Relaxed structures from a DFT study of H on C's site in C (Fd-3m)

They can include metastable forms and reference structures, such as a clean host or a free molecule. Learned potentials proposed many of the starting structures, and made any amorphous part.

A periodic cell (C127H, charge -3), relaxed in HSE06:
128
Lattice="7.1195 -7.1195 0 7.1195 0 7.1195 0 -7.1195 7.1195" pbc="T T T"
C 4.897 -4 1.33
C 3.127 -2.23 1.326
C 6.637 -5.735 1.384
C 1.406 -0.504 1.401
C 7.597 -8.439 2.212
C 5.787 -6.66 2.228
C 4.008 -4.892 2.227
C 2.229 -3.111 2.225
C 6.688 -7.559 3.105
C 4.898 -5.789 3.119
C 8.459 -5.787 3.107
C 3.118 -4.004 3.115
C 6.686 -3.998 3.121
C 1.331 -2.23 3.122
C 4.901 -2.221 3.115
C 3.127 -0.433 3.122
C 7.58 -10.233 4.006
C 9.349 -8.453 4.004
C 5.795 -8.449 4.002
C 4.012 -6.668 4.003
C 7.569 -6.672 3.999
C 2.229 -4.894 4.008
C 5.787 -4.892 4.006
C 4.008 -3.113 4.006
C 6.684 -9.345 4.894
C 4.901 -7.563 4.895
C 8.461 -7.563 4.893
C 3.127 -5.793 4.89
C 6.682 -5.783 4.895
C 10.243 -5.784 4.894
C 1.331 -3.997 4.89
C 4.901 -4.004 4.898
C 8.463 -4.002 4.895
C 3.118 -2.221 4.898
C 6.69 -2.232 4.888
C 4.892 -0.433 4.888
C 7.597 -12.027 5.799
C 5.795 -10.236 5.789
C 9.349 -10.235 5.785
C 7.57 -8.454 5.785
C 11.128 -8.454 5.785
C 4.004 -8.448 5.791
C 2.216 -6.65 5.801
C 5.788 -6.672 5.785
C 9.35 -6.674 5.785
C 4.007 -4.893 5.786
C 7.569 -4.892 5.786
C 5.788 -3.112 5.785
C 1.406 -5.719 6.615
C 6.611 -0.51 6.61
C 6.688 -11.134 6.679
C 4.901 -9.344 6.675
C 8.461 -9.345 6.676
C 3.108 -7.557 6.681
C 6.68 -7.564 6.675
C 10.243 -7.563 6.676
C 4.898 -5.783 6.677
C 8.462 -5.782 6.675
C 12.032 -5.789 6.678
C 3.127 -3.997 6.686
C 6.681 -4.001 6.676
C 10.242 -4.003 6.675
C 4.892 -2.232 6.686
C 8.455 -2.209 6.68
C 9.341 -12.022 7.54
C 12.918 -8.444 7.538
C 5.787 -12.01 7.579
C 4.012 -10.236 7.57
C 7.569 -10.239 7.566
C 11.128 -10.233 7.558
C 5.788 -8.453 7.567
C 9.35 -8.454 7.564
C 2.217 -8.44 7.588
C 4 -6.673 7.566
C 7.569 -6.673 7.566
C 11.136 -6.673 7.566
C 5.788 -4.892 7.565
C 9.349 -4.891 7.567
C 7.569 -3.104 7.565
H 7.296 -13.487 7.867
C 12.031 -7.561 8.449
C 6.687 -2.208 8.449
C 8.459 -11.131 8.452
C 6.682 -9.344 8.456
C 10.243 -9.344 8.454
C 4.898 -7.562 8.455
C 8.462 -7.564 8.457
C 3.109 -5.787 8.451
C 6.68 -5.782 8.456
C 10.242 -5.784 8.455
C 4.9 -4.001 8.455
C 8.459 -4 8.455
C 9.34 -13.818 9.335
C 11.126 -12.018 9.341
C 5.787 -10.232 9.347
C 9.348 -10.235 9.342
C 12.916 -10.228 9.339
C 4.007 -8.453 9.345
C 7.569 -8.452 9.348
C 11.133 -8.45 9.341
C 5.789 -6.674 9.347
C 9.349 -6.672 9.348
C 7.57 -4.893 9.347
C 7.558 -12.006 9.352
C 10.242 -11.124 10.234
C 8.462 -9.343 10.237
C 12.025 -9.342 10.233
C 6.681 -7.563 10.239
C 10.242 -7.564 10.237
C 4.9 -5.784 10.238
C 8.46 -5.784 10.239
C 6.683 -4.001 10.238
C 11.128 -13.8 11.125
C 9.347 -12.017 11.122
C 12.916 -12.019 11.13
C 7.566 -10.236 11.123
C 11.131 -10.232 11.126
C 5.788 -8.454 11.127
C 9.344 -8.447 11.132
C 7.569 -6.674 11.136
C 12.025 -11.126 12.016
C 10.239 -9.341 12.017
C 8.454 -7.559 12.031
C 6.687 -5.79 12.031
C 12.919 -13.821 12.915
C 11.134 -12.017 12.908
C 9.345 -10.226 12.911
C 7.543 -8.443 12.915

A periodic cell (C127H, charge +1), relaxed in DD-RSH-CAM:
128
Lattice="7.1195 -7.1195 0 7.1195 0 7.1195 0 -7.1195 7.1195" pbc="T T T"
C 4.891 -3.999 1.354
C 3.121 -2.229 1.354
C 6.571 -5.721 1.453
C 1.394 -0.552 1.451
C 7.555 -8.458 2.237
C 5.783 -6.683 2.236
C 4.004 -4.895 2.231
C 2.223 -3.114 2.231
C 6.675 -7.565 3.134
C 4.885 -5.778 3.134
C 8.453 -5.788 3.125
C 3.118 -4.002 3.119
C 6.662 -4 3.128
C 1.342 -2.234 3.134
C 4.896 -2.225 3.122
C 3.12 -0.454 3.127
C 7.565 -10.23 4.008
C 5.781 -8.457 4.016
C 9.344 -8.452 4.013
C 4.009 -6.674 4.007
C 7.564 -6.675 4.015
C 2.229 -4.888 4.002
C 5.784 -4.894 4.014
C 4.006 -3.112 4.009
C 6.677 -9.345 4.903
C 4.895 -7.562 4.904
C 8.456 -7.564 4.905
C 3.134 -5.776 4.882
C 6.676 -5.784 4.904
C 10.237 -5.784 4.903
C 1.341 -3.983 4.88
C 4.897 -4.002 4.901
C 8.456 -4.004 4.903
C 3.118 -2.223 4.9
C 6.662 -2.232 4.895
C 4.891 -0.454 4.896
C 7.587 -11.986 5.762
C 5.785 -10.236 5.795
C 9.349 -10.225 5.786
C 4 -8.452 5.794
C 7.564 -8.454 5.793
C 11.123 -8.452 5.791
C 5.785 -6.673 5.793
C 9.345 -6.674 5.792
C 2.249 -6.65 5.763
C 4.012 -4.888 5.787
C 7.565 -4.895 5.792
C 5.785 -3.115 5.793
C 1.414 -5.698 6.591
C 6.569 -0.558 6.615
C 6.692 -11.126 6.677
C 4.895 -9.342 6.682
C 8.458 -9.341 6.68
C 6.676 -7.564 6.682
C 10.234 -7.564 6.682
C 3.111 -7.547 6.678
C 4.898 -5.781 6.68
C 8.456 -5.786 6.682
C 12.017 -5.79 6.687
C 3.132 -3.987 6.675
C 6.676 -4.006 6.681
C 10.236 -4.005 6.683
C 4.882 -2.236 6.675
C 8.451 -2.226 6.687
H 7.909 -13.424 7.197
C 9.366 -11.99 7.549
C 5.805 -12.034 7.562
C 4.005 -10.233 7.566
C 7.566 -10.233 7.569
C 11.127 -10.23 7.572
C 5.784 -8.454 7.571
C 9.344 -8.453 7.572
C 12.902 -8.457 7.581
C 2.203 -8.435 7.562
C 4.004 -6.671 7.568
C 7.563 -6.674 7.571
C 11.123 -6.675 7.573
C 5.785 -4.895 7.572
C 9.344 -4.895 7.57
C 7.563 -3.118 7.573
C 8.46 -11.125 8.447
C 3.112 -5.781 8.446
C 6.678 -9.343 8.459
C 10.234 -9.344 8.461
C 4.895 -7.563 8.459
C 8.456 -7.563 8.461
C 12.006 -7.565 8.462
C 6.676 -5.785 8.462
C 10.234 -5.784 8.46
C 4.895 -4.006 8.46
C 8.457 -4.006 8.461
C 6.676 -2.234 8.462
C 9.323 -13.784 9.334
C 7.578 -12.035 9.333
C 5.787 -10.232 9.349
C 9.344 -6.674 9.35
C 11.121 -12.016 9.351
C 9.342 -10.236 9.351
C 12.902 -10.238 9.353
C 4.006 -8.452 9.351
C 7.565 -8.453 9.351
C 11.121 -8.456 9.354
C 5.784 -6.675 9.35
C 7.564 -4.893 9.35
C 10.234 -11.125 10.24
C 8.456 -9.342 10.241
C 12.015 -9.346 10.242
C 6.679 -7.562 10.24
C 10.235 -7.562 10.241
C 4.897 -5.785 10.24
C 8.458 -5.781 10.237
C 6.677 -4.005 10.242
C 11.124 -13.789 11.131
C 9.344 -12.014 11.131
C 12.904 -12.016 11.134
C 7.572 -10.234 11.13
C 11.123 -10.235 11.132
C 5.786 -8.451 11.129
C 9.344 -8.452 11.134
C 7.567 -6.671 11.13
C 12.017 -11.125 12.023
C 10.234 -9.343 12.023
C 8.459 -7.549 12.022
C 6.691 -5.78 12.022
C 12.924 -13.786 12.93
C 11.127 -12.014 12.913
C 9.344 -10.232 12.913
C 7.577 -8.436 12.931

A periodic cell (C127H, atomic moments summing to 0.6 μB), relaxed in DD-RSH-CAM:
128
Lattice="7.1195 -7.1195 0 7.1195 0 7.1195 0 -7.1195 7.1195" pbc="T T T"
C 4.881 -3.994 1.33
C 3.125 -2.232 1.334
C 6.563 -5.703 1.404
C 1.406 -0.503 1.403
C 7.576 -8.463 2.237
C 5.775 -6.67 2.222
C 3.998 -4.892 2.222
C 2.224 -3.115 2.225
C 6.678 -7.561 3.11
C 4.882 -5.784 3.12
C 8.453 -5.792 3.109
C 3.113 -4.003 3.112
C 6.669 -4 3.116
C 1.333 -2.232 3.123
C 4.895 -2.223 3.112
C 3.127 -0.444 3.125
C 7.563 -10.232 4.002
C 5.782 -8.45 4
C 9.344 -8.455 4.007
C 4 -6.672 4.001
C 7.561 -6.674 4.001
C 2.221 -4.892 3.999
C 5.78 -4.894 4.003
C 4.002 -3.113 4.003
C 6.673 -9.342 4.89
C 4.893 -7.562 4.891
C 8.453 -7.563 4.893
C 3.122 -5.782 4.882
C 6.673 -5.783 4.892
C 10.229 -5.781 4.89
C 1.331 -3.994 4.881
C 4.894 -4.002 4.892
C 8.451 -4.001 4.892
C 3.113 -2.223 4.894
C 6.669 -2.224 4.888
C 4.882 -0.44 4.881
C 7.562 -12.011 5.775
C 5.781 -10.233 5.781
C 9.34 -10.232 5.781
C 7.56 -8.453 5.781
C 11.119 -8.45 5.782
C 4 -8.45 5.782
C 2.223 -6.668 5.778
C 5.781 -6.673 5.781
C 9.339 -6.671 5.781
C 4.004 -4.893 5.781
C 7.56 -4.891 5.781
C 5.782 -3.11 5.783
C 1.412 -5.698 6.564
C 6.576 -0.495 6.581
C 6.673 -11.126 6.672
C 4.893 -9.342 6.671
C 8.451 -9.344 6.671
C 3.113 -7.561 6.677
C 6.673 -7.563 6.671
C 10.23 -7.561 6.672
C 4.894 -5.783 6.672
C 8.452 -5.781 6.671
C 12.004 -5.78 6.67
C 3.119 -3.999 6.669
C 6.674 -4 6.673
C 10.229 -3.999 6.671
C 4.887 -2.225 6.67
C 8.453 -2.214 6.682
C 5.772 -12.011 7.56
C 9.333 -12.023 7.559
C 4.001 -10.232 7.562
C 7.559 -10.236 7.559
C 11.12 -10.231 7.562
C 2.24 -8.464 7.577
C 5.781 -8.453 7.56
C 9.339 -8.453 7.561
C 12.907 -8.435 7.564
C 4.003 -6.673 7.562
C 7.56 -6.672 7.561
C 11.118 -6.671 7.56
C 5.781 -4.891 7.561
C 9.339 -4.89 7.561
C 7.561 -3.107 7.563
H 7.921 -14.106 7.906
C 8.447 -11.131 8.444
C 6.673 -9.343 8.45
C 10.23 -9.344 8.45
C 4.896 -7.563 8.452
C 8.452 -7.562 8.45
C 12.008 -7.558 8.451
C 3.112 -5.791 8.452
C 6.673 -5.781 8.45
C 10.229 -5.782 8.45
C 4.893 -4 8.45
C 8.453 -4.001 8.452
C 6.682 -2.213 8.451
C 7.561 -12.028 9.328
C 11.119 -12.012 9.338
C 5.78 -10.233 9.34
C 9.337 -10.237 9.338
C 12.902 -10.227 9.338
C 4.007 -8.455 9.345
C 7.56 -8.453 9.34
C 11.118 -8.452 9.34
C 5.781 -6.671 9.34
C 9.339 -6.672 9.34
C 7.56 -4.89 9.34
C 9.363 -13.807 9.362
C 10.231 -11.123 10.229
C 8.451 -9.343 10.229
C 12.012 -9.34 10.23
C 6.673 -7.561 10.229
C 10.23 -7.562 10.231
C 4.892 -5.781 10.229
C 8.452 -5.781 10.229
C 6.673 -3.999 10.229
C 11.122 -13.791 11.122
C 9.337 -12.012 11.118
C 12.9 -12.009 11.118
C 7.562 -10.231 11.121
C 11.119 -10.23 11.119
C 9.338 -8.451 11.121
C 5.781 -8.45 11.12
C 7.559 -6.67 11.12
C 12.011 -11.121 12.009
C 10.231 -9.34 12.011
C 8.451 -7.556 12.011
C 6.672 -5.78 12.006
C 12.893 -13.785 12.895
C 11.116 -12.009 12.899
C 9.336 -10.226 12.902
C 7.565 -8.431 12.913

A periodic cell (C127H, charge -1, atomic moments summing to 1.3 μB), relaxed in DD-RSH-CAM:
128
Lattice="7.1195 -7.1195 0 7.1195 0 7.1195 0 -7.1195 7.1195" pbc="T T T"
C 4.885 -3.994 1.326
C 3.124 -2.234 1.331
C 6.599 -5.704 1.379
C 1.403 -0.514 1.404
C 7.579 -8.468 2.237
C 5.789 -6.663 2.209
C 4.001 -4.892 2.221
C 2.224 -3.117 2.225
C 6.681 -7.56 3.104
C 4.889 -5.786 3.115
C 8.452 -5.789 3.105
C 3.113 -4.006 3.113
C 6.675 -3.998 3.115
C 1.332 -2.234 3.124
C 4.895 -2.223 3.112
C 3.124 -0.442 3.123
C 7.564 -10.232 4.002
C 9.343 -8.455 4.006
C 5.782 -8.447 3.997
C 4 -6.669 4.001
C 7.562 -6.672 3.998
C 2.22 -4.893 4.003
C 5.781 -4.892 4.001
C 4.002 -3.114 4.003
C 6.672 -9.34 4.889
C 4.892 -7.56 4.89
C 8.453 -7.562 4.892
C 3.115 -5.786 4.888
C 6.673 -5.782 4.89
C 10.232 -5.781 4.89
C 1.326 -3.995 4.885
C 4.893 -4.004 4.893
C 8.452 -4.001 4.89
C 3.113 -2.223 4.895
C 6.675 -2.226 4.887
C 4.885 -0.436 4.883
C 7.565 -12.009 5.78
C 5.781 -10.23 5.781
C 9.339 -10.233 5.782
C 7.56 -8.451 5.781
C 11.121 -8.451 5.781
C 3.997 -8.447 5.782
C 2.207 -6.663 5.789
C 5.78 -6.67 5.781
C 9.341 -6.671 5.781
C 3.999 -4.893 5.782
C 7.561 -4.891 5.78
C 5.78 -3.112 5.781
C 1.375 -5.709 6.599
C 6.6 -0.489 6.594
C 6.672 -11.122 6.67
C 4.891 -9.34 6.67
C 8.451 -9.342 6.671
C 3.105 -7.56 6.679
C 6.671 -7.561 6.67
C 10.233 -7.561 6.671
C 4.891 -5.782 6.672
C 8.452 -5.781 6.67
C 12.015 -5.781 6.671
C 3.115 -3.998 6.675
C 6.673 -4.001 6.671
C 10.232 -4 6.67
C 4.889 -2.225 6.674
C 8.452 -2.216 6.678
C 5.779 -12.007 7.565
C 9.327 -12.019 7.554
C 4.002 -10.232 7.563
C 7.559 -10.234 7.56
C 11.12 -10.231 7.559
C 2.237 -8.469 7.579
C 5.78 -8.451 7.561
C 9.34 -8.451 7.56
C 12.909 -8.44 7.553
C 3.997 -6.672 7.562
C 7.56 -6.671 7.561
C 11.124 -6.67 7.559
C 5.78 -4.891 7.561
C 9.34 -4.891 7.56
C 7.561 -3.109 7.561
H 7.904 -14.132 7.901
C 8.449 -11.125 8.448
C 12.019 -7.557 8.446
C 3.105 -5.789 8.45
C 10.233 -5.782 8.45
C 4.891 -4.001 8.45
C 6.68 -2.215 8.449
C 6.673 -9.342 8.45
C 10.233 -9.34 8.45
C 4.892 -7.562 8.451
C 8.452 -7.561 8.451
C 6.671 -5.782 8.451
C 8.453 -4.002 8.451
C 7.555 -12.017 9.329
C 11.116 -12.013 9.338
C 5.78 -10.231 9.34
C 9.338 -10.232 9.338
C 12.902 -10.228 9.337
C 4.005 -8.455 9.344
C 7.56 -8.451 9.341
C 11.123 -8.447 9.337
C 5.78 -6.672 9.341
C 9.34 -6.67 9.34
C 7.56 -4.892 9.341
C 9.357 -13.809 9.358
C 10.23 -11.121 10.229
C 8.452 -9.341 10.231
C 12.013 -9.339 10.228
C 6.673 -7.561 10.231
C 10.233 -7.56 10.23
C 4.891 -5.781 10.23
C 8.451 -5.782 10.231
C 6.672 -4 10.23
C 11.121 -13.794 11.122
C 9.338 -12.013 11.117
C 12.9 -12.011 11.12
C 7.56 -10.231 11.12
C 11.12 -10.23 11.119
C 5.78 -8.451 11.121
C 9.338 -8.448 11.122
C 7.559 -6.67 11.123
C 12.012 -11.12 12.01
C 10.23 -9.339 12.011
C 8.449 -7.558 12.015
C 6.672 -5.781 12.012
C 12.898 -13.796 12.897
C 11.121 -12.012 12.901
C 9.338 -10.228 12.902
C 7.555 -8.44 12.907

A periodic cell (C127H, charge -2, atomic moments summing to 0.6 μB), relaxed in DD-RSH-CAM:
128
Lattice="7.1195 -7.1195 0 7.1195 0 7.1195 0 -7.1195 7.1195" pbc="T T T"
C 4.882 -3.996 1.325
C 3.123 -2.231 1.33
C 6.583 -5.737 1.378
C 1.398 -0.49 1.38
C 7.577 -8.449 2.22
C 5.775 -6.657 2.215
C 3.998 -4.892 2.222
C 2.222 -3.114 2.223
C 6.674 -7.557 3.1
C 4.882 -5.789 3.119
C 8.45 -5.79 3.1
C 3.111 -4.004 3.112
C 6.675 -4.003 3.113
C 1.33 -2.224 3.113
C 4.895 -2.223 3.112
C 3.124 -0.439 3.121
C 7.566 -10.227 3.997
C 9.342 -8.452 4.003
C 5.783 -8.449 3.997
C 4.001 -6.667 3.999
C 7.56 -6.673 3.994
C 2.221 -4.891 4.004
C 5.779 -4.893 4.001
C 4.001 -3.112 4.002
C 6.673 -9.344 4.89
C 4.892 -7.561 4.889
C 8.451 -7.562 4.89
C 3.123 -5.79 4.883
C 6.673 -5.783 4.888
C 10.229 -5.781 4.89
C 1.324 -3.993 4.883
C 4.892 -4.004 4.893
C 8.452 -4.001 4.891
C 3.11 -2.223 4.894
C 6.674 -2.223 4.893
C 4.883 -0.435 4.886
C 7.588 -12.025 5.793
C 5.786 -10.239 5.785
C 9.34 -10.234 5.781
C 7.56 -8.454 5.781
C 11.117 -8.452 5.781
C 4 -8.448 5.785
C 5.781 -6.672 5.781
C 9.338 -6.672 5.781
C 2.219 -6.643 5.787
C 4.001 -4.892 5.781
C 7.558 -4.891 5.78
C 5.779 -3.112 5.783
C 1.394 -5.727 6.615
C 6.582 -0.49 6.624
C 6.679 -11.138 6.675
C 4.893 -9.344 6.671
C 8.45 -9.346 6.672
C 3.108 -7.556 6.674
C 6.672 -7.563 6.671
C 10.229 -7.562 6.672
C 4.892 -5.782 6.671
C 8.451 -5.78 6.67
C 12.013 -5.784 6.674
C 3.123 -3.993 6.679
C 6.673 -3.999 6.673
C 10.229 -4 6.67
C 4.882 -2.229 6.677
C 8.451 -2.21 6.68
C 9.34 -12.018 7.533
C 12.893 -8.446 7.549
C 5.777 -12.019 7.573
C 3.999 -10.233 7.563
C 7.559 -10.242 7.561
C 11.121 -10.229 7.558
C 2.239 -8.462 7.577
C 5.782 -8.454 7.562
C 9.337 -8.454 7.561
C 4 -6.673 7.562
C 7.559 -6.672 7.561
C 11.119 -6.672 7.561
C 5.78 -4.891 7.561
C 9.339 -4.891 7.562
C 7.56 -3.104 7.562
H 7.988 -14.034 7.808
C 8.449 -11.139 8.441
C 3.108 -5.785 8.446
C 6.675 -2.209 8.447
C 6.673 -9.346 8.451
C 10.229 -9.345 8.451
C 4.895 -7.563 8.452
C 8.45 -7.563 8.452
C 12.011 -7.56 8.451
C 6.672 -5.78 8.453
C 10.229 -5.783 8.452
C 4.892 -4 8.452
C 8.45 -4.001 8.451
C 7.546 -12.036 9.319
C 11.119 -12.015 9.338
C 5.78 -10.235 9.34
C 9.333 -10.239 9.336
C 12.903 -10.226 9.338
C 4.005 -8.454 9.344
C 7.559 -8.454 9.343
C 11.117 -8.449 9.339
C 5.782 -6.672 9.343
C 9.337 -6.672 9.343
C 7.561 -4.891 9.344
C 9.358 -13.807 9.352
C 10.23 -11.123 10.228
C 8.45 -9.344 10.233
C 12.011 -9.339 10.229
C 6.673 -7.562 10.235
C 10.229 -7.561 10.234
C 4.893 -5.781 10.233
C 8.451 -5.782 10.235
C 6.672 -4 10.233
C 11.119 -13.794 11.123
C 9.335 -12.014 11.115
C 12.905 -12.015 11.128
C 7.557 -10.232 11.122
C 11.119 -10.231 11.121
C 5.779 -8.451 11.124
C 9.333 -8.447 11.127
C 7.559 -6.672 11.131
C 12.013 -11.123 12.013
C 10.23 -9.338 12.012
C 8.45 -7.552 12.027
C 6.679 -5.785 12.026
C 12.897 -13.802 12.908
C 11.12 -12.014 12.903
C 9.335 -10.226 12.903
C 7.548 -8.428 12.924

A periodic cell (C127H, charge -3), relaxed in DD-RSH-CAM:
128
Lattice="7.1195 -7.1195 0 7.1195 0 7.1195 0 -7.1195 7.1195" pbc="T T T"
C 4.897 -4 1.33
C 3.127 -2.23 1.326
C 6.638 -5.735 1.384
C 1.405 -0.503 1.4
C 7.597 -8.44 2.212
C 5.787 -6.66 2.228
C 4.008 -4.892 2.227
C 2.229 -3.111 2.225
C 6.688 -7.559 3.104
C 4.898 -5.79 3.119
C 8.459 -5.787 3.107
C 3.117 -4.004 3.115
C 6.687 -3.998 3.121
C 1.331 -2.229 3.122
C 4.901 -2.221 3.115
C 3.127 -0.432 3.122
C 7.58 -10.233 4.006
C 9.349 -8.453 4.003
C 5.795 -8.45 4.002
C 4.012 -6.668 4.003
C 7.569 -6.672 4
C 2.229 -4.894 4.008
C 5.787 -4.892 4.006
C 4.007 -3.113 4.006
C 6.684 -9.345 4.893
C 4.901 -7.563 4.895
C 8.461 -7.563 4.893
C 3.127 -5.793 4.89
C 6.682 -5.783 4.895
C 10.244 -5.785 4.894
C 1.331 -3.997 4.89
C 4.901 -4.005 4.898
C 8.463 -4.002 4.895
C 3.118 -2.221 4.898
C 6.69 -2.231 4.888
C 4.892 -0.433 4.888
C 7.597 -12.027 5.799
C 5.795 -10.236 5.789
C 9.349 -10.235 5.785
C 7.57 -8.454 5.785
C 11.128 -8.454 5.785
C 4.004 -8.448 5.791
C 5.788 -6.672 5.786
C 9.35 -6.674 5.785
C 2.215 -6.65 5.801
C 4.007 -4.893 5.786
C 7.569 -4.892 5.786
C 5.787 -3.112 5.785
C 1.405 -5.719 6.616
C 6.611 -0.509 6.611
C 6.688 -11.134 6.68
C 4.901 -9.344 6.675
C 8.461 -9.345 6.676
C 3.108 -7.557 6.682
C 6.68 -7.564 6.675
C 10.243 -7.563 6.676
C 4.898 -5.784 6.677
C 8.462 -5.782 6.675
C 12.032 -5.79 6.679
C 3.127 -3.997 6.687
C 6.681 -4.001 6.676
C 10.243 -4.003 6.675
C 4.892 -2.231 6.686
C 8.454 -2.208 6.68
C 9.341 -12.022 7.54
C 12.918 -8.444 7.537
C 5.787 -12.01 7.579
C 4.012 -10.236 7.571
C 7.569 -10.239 7.567
C 11.128 -10.233 7.558
C 5.788 -8.453 7.567
C 9.35 -8.454 7.564
C 2.217 -8.44 7.589
C 4 -6.673 7.566
C 7.569 -6.673 7.566
C 11.136 -6.673 7.566
C 5.788 -4.892 7.565
C 9.349 -4.891 7.567
C 7.569 -3.104 7.565
H 7.295 -13.487 7.868
C 12.032 -7.56 8.449
C 6.687 -2.208 8.448
C 8.459 -11.131 8.451
C 6.682 -9.344 8.456
C 10.243 -9.344 8.454
C 4.898 -7.562 8.455
C 8.462 -7.564 8.457
C 3.109 -5.787 8.451
C 6.68 -5.782 8.456
C 10.242 -5.784 8.455
C 4.9 -4.001 8.455
C 8.459 -4 8.455
C 9.34 -13.819 9.335
C 11.126 -12.018 9.341
C 5.787 -10.232 9.347
C 9.348 -10.235 9.342
C 12.916 -10.228 9.339
C 4.007 -8.453 9.345
C 7.569 -8.452 9.348
C 11.134 -8.45 9.341
C 5.788 -6.674 9.347
C 9.349 -6.672 9.348
C 7.57 -4.893 9.347
C 7.557 -12.006 9.352
C 10.242 -11.125 10.234
C 8.462 -9.344 10.237
C 12.025 -9.342 10.232
C 6.681 -7.563 10.239
C 10.243 -7.564 10.237
C 4.9 -5.784 10.238
C 8.46 -5.784 10.239
C 6.683 -4.001 10.238
C 11.128 -13.801 11.125
C 9.348 -12.017 11.122
C 12.916 -12.019 11.13
C 7.565 -10.236 11.123
C 11.131 -10.232 11.126
C 5.787 -8.454 11.127
C 9.344 -8.447 11.132
C 7.569 -6.674 11.136
C 12.026 -11.126 12.016
C 10.239 -9.341 12.017
C 8.454 -7.559 12.031
C 6.688 -5.791 12.031
C 12.919 -13.822 12.915
C 11.134 -12.018 12.908
C 9.345 -10.226 12.911
C 7.542 -8.443 12.915

A periodic cell (C127H, net moment 1 μB), relaxed in r2SCAN with forces of up to 0.13 eV/Å left:
128
Lattice="7.1195 -7.1195 0 7.1195 0 7.1195 0 -7.1195 7.1195" pbc="T T T"
C 4.896 -4.01 1.349
C 3.11 -2.226 1.347
C 6.621 -5.755 1.448
C 1.361 -0.503 1.444
C 7.556 -8.454 2.237
C 5.788 -6.684 2.237
C 4.004 -4.899 2.229
C 2.219 -3.115 2.228
C 6.67 -7.571 3.134
C 4.887 -5.787 3.13
C 8.451 -5.789 3.131
C 3.114 -4.005 3.116
C 6.669 -4.003 3.129
C 1.331 -2.234 3.129
C 4.892 -2.226 3.117
C 3.116 -0.448 3.127
C 7.563 -10.235 4.006
C 5.779 -8.459 4.015
C 9.34 -8.457 4.011
C 4.004 -6.676 4.005
C 7.559 -6.679 4.018
C 2.225 -4.894 3.998
C 5.781 -4.897 4.012
C 4.003 -3.116 4.006
C 6.673 -9.349 4.901
C 4.891 -7.566 4.902
C 8.453 -7.569 4.903
C 3.124 -5.787 4.881
C 6.671 -5.787 4.904
C 10.233 -5.789 4.903
C 1.333 -3.994 4.88
C 4.893 -4.006 4.9
C 8.452 -4.008 4.902
C 3.114 -2.226 4.899
C 6.671 -2.236 4.887
C 4.885 -0.447 4.886
C 7.58 -12 5.762
C 5.783 -10.242 5.791
C 9.343 -10.233 5.783
C 3.997 -8.455 5.791
C 7.561 -8.459 5.792
C 11.121 -8.457 5.786
C 2.236 -6.659 5.763
C 5.78 -6.677 5.792
C 9.341 -6.679 5.793
C 4.004 -4.896 5.784
C 7.56 -4.897 5.792
C 5.781 -3.118 5.786
C 1.392 -5.722 6.593
C 6.576 -0.546 6.589
C 6.687 -11.136 6.675
C 4.891 -9.348 6.679
C 8.454 -9.349 6.679
C 3.102 -7.554 6.675
C 6.672 -7.568 6.68
C 10.234 -7.569 6.679
C 4.89 -5.786 6.679
C 8.453 -5.787 6.681
C 12.022 -5.798 6.681
C 3.121 -4 6.676
C 6.671 -4.007 6.679
C 10.234 -4.008 6.68
C 4.883 -2.238 6.679
C 8.444 -2.221 6.679
H 7.88 -13.463 7.184
C 9.349 -12.006 7.548
C 5.815 -12.052 7.564
C 4.003 -10.238 7.564
C 7.562 -10.242 7.567
C 11.119 -10.238 7.565
C 5.779 -8.459 7.568
C 9.341 -8.459 7.568
C 12.899 -8.46 7.564
C 2.187 -8.428 7.563
C 3.995 -6.677 7.566
C 7.561 -6.678 7.569
C 11.125 -6.68 7.569
C 5.78 -4.898 7.568
C 9.342 -4.897 7.569
C 7.559 -3.114 7.568
C 8.453 -11.133 8.449
C 3.104 -5.789 8.448
C 6.673 -9.35 8.456
C 10.233 -9.348 8.458
C 4.889 -7.568 8.456
C 8.453 -7.569 8.458
C 12.015 -7.568 8.456
C 6.672 -5.787 8.458
C 10.236 -5.787 8.457
C 4.89 -4.009 8.457
C 8.453 -4.005 8.456
C 6.672 -2.228 8.457
C 9.323 -13.797 9.348
C 11.114 -12.02 9.347
C 5.783 -10.239 9.348
C 9.34 -10.242 9.347
C 12.899 -10.238 9.349
C 3.997 -8.455 9.347
C 7.56 -8.459 9.345
C 11.123 -8.457 9.348
C 5.779 -6.679 9.345
C 9.342 -6.676 9.345
C 7.562 -4.897 9.345
C 7.567 -12.032 9.35
C 10.231 -11.129 10.24
C 8.453 -9.348 10.236
C 12.012 -9.348 10.241
C 6.672 -7.568 10.234
C 10.233 -7.566 10.236
C 4.892 -5.788 10.235
C 8.453 -5.787 10.233
C 6.673 -4.008 10.236
C 11.118 -13.796 11.126
C 9.341 -12.019 11.133
C 12.9 -12.019 11.127
C 7.566 -10.24 11.125
C 11.12 -10.238 11.13
C 5.781 -8.458 11.123
C 9.341 -8.457 11.127
C 7.562 -6.678 11.123
C 12.013 -11.13 12.021
C 10.23 -9.346 12.021
C 8.453 -7.56 12.014
C 6.681 -5.788 12.013
C 12.905 -13.803 12.905
C 11.125 -12.021 12.912
C 9.34 -10.236 12.91
C 7.559 -8.456 12.904
